Relaxed structures: TiAlC2

One point defect at a time was put into TiAlC2: Ti-on-Al antisite; Ti vacancy; Al-on-Ti antisite. The perfect cell has 28 atoms. Its lattice was held, and the atoms relaxed.

A neutral Ti-on-Al antisite in TiAlC2 (R-3m), 28-atom cell, relaxed in PBE (VASP):
{"group": "R-3", "cell": {"a": 8.138, "c": 14.677}, "sites": [["Al", "18f", 0.0488, 0.8105, 0.6662], ["C", "6c", 0, 0, 0.2512], ["C", "18f", 0.0475, 0.8085, 0.4177], ["C", "18f", 0.0479, 0.8118, 0.9158], ["Ti", "3a", 0, 0, 0], ["Ti", "3b", 0, 0, 0.5], ["Ti", "18f", 0.0491, 0.8101, 0.1685]]}

A neutral Ti vacancy in TiAlC2 (R-3m), 28-atom cell, relaxed in PBE (VASP):
{"group": "R-3", "cell": {"a": 8.138, "c": 14.677}, "sites": [["Al", "3a", 0, 0, 0], ["Al", "18f", 0.0533, 0.822, 0.6623], ["C", "6c", 0, 0, 0.249], ["C", "18f", 0.0467, 0.8086, 0.9162], ["C", "18f", 0.0529, 0.8074, 0.4152], ["Ti", "18f", 0.0497, 0.8071, 0.1654]]}

A neutral Al-on-Ti antisite in TiAlC2 (R-3m), 28-atom cell, relaxed in PBE (VASP):
{"group": "R-3", "cell": {"a": 8.138, "c": 14.677}, "sites": [["Al", "3a", 0, 0, 0], ["Al", "3b", 0, 0, 0.5], ["Al", "18f", 0.0472, 0.8107, 0.6667], ["C", "6c", 0, 0, 0.2492], ["C", "18f", 0.0467, 0.8088, 0.9157], ["C", "18f", 0.0485, 0.8102, 0.4165], ["Ti", "18f", 0.0489, 0.8087, 0.1655]]}
